Relaxed structures: AuAg5Zn6

Films of AuAg5Zn6 with (010) faces were cut to different thicknesses. Each has the bulk's composition, and bare surfaces. Indices refer to the conventional cell of the ordered crystal (Cmmm). On the cubic axes of the simpler crystal in which Ag and Au aren't told apart, (010) is of the type {110}. The in-plane lattice was held at the bulk's, and all atoms relaxed.

AuAg5Zn6 (Cmmm), relaxed in PBEsol:
{"group": "Cmmm", "cell": {"a": 4.388, "b": 13.131, "c": 6.321}, "sites": [["Ag", "2a", 0, 0, 0], ["Ag", "4i", 0, 0.3334, 0], ["Ag", "4j", 0, 0.33, 0.5], ["Au", "2d", 0, 0, 0.5], ["Zn", "4l", 0, 0.5, 0.2531], ["Zn", "8n", 0, 0.1654, 0.2491]]}

The (010) surface of AuAg5Zn6 (Cmmm), 6.6 Å film, relaxed in r2SCAN:
12
Lattice="6.3627 0 0 0 4.4216 0 0 0 17.4641" pbc="T T F"
Ag 3.181 0 6.389
Zn 1.609 2.211 6.479
Zn 4.754 2.211 6.479
Ag 0 0 6.588
Zn 1.677 0 8.732
Zn 4.686 0 8.732
Ag 0 2.211 8.732
Au 3.181 2.211 8.732
Ag 0 0 10.876
Zn 1.609 2.211 10.985
Zn 4.754 2.211 10.985
Ag 3.181 0 11.075

The (010) surface of AuAg5Zn6 (Cmmm), 6.6 Å film, relaxed in PBEsol:
12
Lattice="6.3208 0 0 0 4.3879 0 0 0 17.4641" pbc="T T F"
Ag 3.16 0 6.453
Zn 1.591 2.194 6.489
Zn 4.73 2.194 6.489
Ag 0 0 6.599
Zn 1.644 0 8.732
Zn 4.676 0 8.732
Ag 0 2.194 8.732
Au 3.16 2.194 8.732
Ag 0 0 10.865
Ag 3.16 0 11.011
Zn 1.591 2.194 10.975
Zn 4.73 2.194 10.975

The (010) surface of AuAg5Zn6 (Cmmm), 13.1 Å film, relaxed in r2SCAN:
24
Lattice="6.3627 0 0 0 4.4216 0 0 0 24.0299" pbc="T T F"
Ag 3.181 0 6.134
Ag 0 0 6.557
Zn 1.788 2.211 6.571
Zn 4.575 2.211 6.571
Zn 1.78 0 8.515
Zn 4.583 0 8.515
Ag 0 2.211 8.621
Au 3.181 2.211 9.091
Ag 0 0 10.557
Ag 3.181 0 10.998
Zn 1.403 2.211 11.062
Zn 4.96 2.211 11.062
Zn 1.403 0 12.968
Zn 4.96 0 12.968
Ag 3.181 2.211 13.032
Ag 0 2.211 13.473
Au 3.181 0 14.939
Ag 0 0 15.409
Zn 1.78 2.211 15.515
Zn 4.583 2.211 15.515
Zn 1.788 0 17.459
Zn 4.575 0 17.459
Ag 0 2.211 17.473
Ag 3.181 2.211 17.896

The (010) surface of AuAg5Zn6 (Cmmm), 13.1 Å film, relaxed in PBEsol:
24
Lattice="6.3208 0 0 0 4.3879 0 0 0 24.0299" pbc="T T F"
Ag 3.16 0 6.218
Ag 0 0 6.585
Zn 1.746 2.194 6.593
Zn 4.575 2.194 6.593
Zn 1.744 0 8.554
Zn 4.576 0 8.554
Ag 0 2.194 8.668
Au 3.16 2.194 9.077
Ag 0 0 10.598
Ag 3.16 0 10.985
Zn 1.415 2.194 11.064
Zn 4.906 2.194 11.064
Zn 1.415 0 12.966
Zn 4.906 0 12.966
Ag 3.16 2.194 13.045
Ag 0 2.194 13.431
Au 3.16 0 14.953
Ag 0 0 15.362
Zn 1.744 2.194 15.476
Zn 4.576 2.194 15.476
Zn 1.746 0 17.437
Zn 4.575 0 17.437
Ag 0 2.194 17.445
Ag 3.16 2.194 17.812

The (010) surface of AuAg5Zn6 (Cmmm), 19.7 Å film, relaxed in r2SCAN:
36
Lattice="6.3627 0 0 0 4.4216 0 0 0 30.5956" pbc="T T F"
Ag 3.181 0 6.284
Ag 0 0 6.502
Zn 1.695 2.211 6.508
Zn 4.668 2.211 6.508
Zn 1.687 0 8.584
Zn 4.676 0 8.584
Ag 0 2.211 8.659
Au 3.181 2.211 8.888
Ag 0 0 10.766
Ag 3.181 0 10.947
Zn 1.517 2.211 10.932
Zn 4.846 2.211 10.932
Ag 3.181 2.211 13.03
Zn 1.561 0 13.084
Zn 4.802 0 13.084
Ag 0 2.211 13.154
Ag 0 0 15.298
Au 3.181 0 15.298
Zn 1.643 2.211 15.298
Zn 4.72 2.211 15.298
Ag 0 2.211 17.442
Zn 1.561 0 17.511
Zn 4.802 0 17.511
Ag 3.181 2.211 17.566
Ag 3.181 0 19.648
Zn 1.517 2.211 19.664
Zn 4.846 2.211 19.664
Ag 0 0 19.83
Au 3.181 2.211 21.707
Ag 0 2.211 21.937
Zn 1.687 0 22.012
Zn 4.676 0 22.012
Ag 0 0 24.093
Zn 1.695 2.211 24.088
Zn 4.668 2.211 24.088
Ag 3.181 0 24.312

The (010) surface of AuAg5Zn6 (Cmmm), 19.7 Å film, relaxed in PBEsol:
36
Lattice="6.3208 0 0 0 4.3879 0 0 0 30.5956" pbc="T T F"
Ag 3.16 0 6.457
Ag 0 0 6.565
Zn 1.62 2.194 6.556
Zn 4.701 2.194 6.556
Zn 1.629 0 8.678
Zn 4.692 0 8.678
Ag 0 2.194 8.756
Au 3.16 2.194 8.854
Ag 0 0 10.86
Ag 3.16 0 10.958
Zn 1.547 2.194 10.954
Zn 4.774 2.194 10.954
Zn 1.565 0 13.106
Zn 4.756 0 13.106
Ag 0 2.194 13.14
Ag 3.16 2.194 13.073
Ag 0 0 15.298
Au 3.16 0 15.298
Zn 1.606 2.194 15.298
Zn 4.715 2.194 15.298
Zn 1.565 0 17.49
Zn 4.756 0 17.49
Ag 0 2.194 17.455
Ag 3.16 2.194 17.522
Ag 3.16 0 19.638
Zn 1.547 2.194 19.642
Zn 4.774 2.194 19.642
Ag 0 0 19.735
Au 3.16 2.194 21.741
Ag 0 2.194 21.84
Zn 1.629 0 21.918
Zn 4.692 0 21.918
Ag 0 0 24.03
Zn 1.62 2.194 24.04
Zn 4.701 2.194 24.04
Ag 3.16 0 24.139
